Orthorhombic IrPd2 from first principles

This crystal was modelled from CoPd2 (Pnma) by replacing Co by Ir.

Structure relaxed by PBEsol in the program VASP. Relaxed separately: the machine-learned potential PET-OMat-S.

Computing times, on virtual CPUs of a shared Intel Xeon server
Method | k-points | One run
PBEsol (VASP) | 6×9×4 | not given
r2SCAN (VASP) | 6×9×4 | not given
PET-OMat-S | n/a | under 1 s on 1 CPU
PBEsol+DMFT (w2dynamics) | 10×6×4 | 12 min on 16 CPUs
One run is the wall time to compute the 12-atom cell from scratch, at fixed geometry with those k-points, plus any analysis of its bands, orbitals and charges, which differs between methods. DMFT's k-points and times are for primitive cells, which can have fewer atoms, and one run covers its bands and all the iterations of its loop.

The density of states is a broadened average over interpolated bands, and can be 20% or more from the value at the Fermi level itself.

data_IrPd2
_symmetry_space_group_name_H-M 'Pnma'
_symmetry_Int_Tables_number 62
_cell_length_a 5.467
_cell_length_b 3.852
_cell_length_c 8.174
_cell_angle_alpha 90
_cell_angle_beta 90
_cell_angle_gamma 90
loop_
_atom_site_label
_atom_site_fract_x
_atom_site_fract_y
_atom_site_fract_z
Ir1 0.1167 0.25 0.9246
Pd1 0.1278 0.25 0.2519
Pd2 0.1235 0.25 0.5855

At 0 K, PET-OMat-S finds no imaginary vibration in a supercell of 48 atoms. In PBEsol it is unstable against its elements.

Method | Formation energy (eV/atom) | Volume per atom (Å³) | Bulk modulus (GPa) | Density of states within 0.4 eV of E_F (states/eV per atom)
PBEsol | 0.133 | 14.34 | n/a | 1.46
PET-OMat-S | 0.127 | 14.99 | 198 | n/a

It has no band gap in PBEsol, and the states at the Fermi level are mainly Pd d and Ir d. Dynamical mean-field theory (PBEsol+DMFT in w2dynamics; U = 5.1 eV and J = 0.7 eV on Pd d) describes the paramagnet at 600 K. Such results depend on U and J. The paramagnet is a Fermi liquid. It has a mass enhancement of 1.0 and no large unscreened d moment.